Relaxed structures: Mo2S3Se

One point defect at a time was put into Mo2S3Se: S vacancy (site 2 of 3); Se vacancy; F interstitial. The perfect cell has 24 atoms. Its lattice was held, and the atoms relaxed.

A neutral F interstitial in Mo2S3Se (P3m1), 24-atom cell, relaxed in PBE+D3(BJ) (VASP):
25
Lattice="6.3597 0 0 -3.1798 5.5076 0 0 0 12.2418" pbc="T T T"
S 3.246 1.78 1.435
S -1.502 4.571 1.436
S 1.634 4.571 1.436
S 0.066 1.805 1.465
Mo 3.246 3.641 2.892
Mo 1.66 0.885 2.975
Mo 4.831 0.885 2.975
Mo 0.066 3.645 2.976
Se 0.066 1.805 4.714
Se 3.246 1.85 4.67
Se -1.562 4.538 4.671
Se 1.694 4.537 4.671
F 0.064 5.482 6.267
S 1.617 0.894 7.925
S 4.865 0.893 7.926
S 0.061 3.589 7.923
S 3.242 3.628 7.887
Mo -1.526 4.548 9.45
Mo 1.649 4.546 9.449
Mo 0.061 1.793 9.514
Mo 3.241 1.79 9.45
S 1.669 0.864 11.008
S 4.813 0.864 11.007
S 0.061 3.649 11.008
S 3.242 3.629 10.983
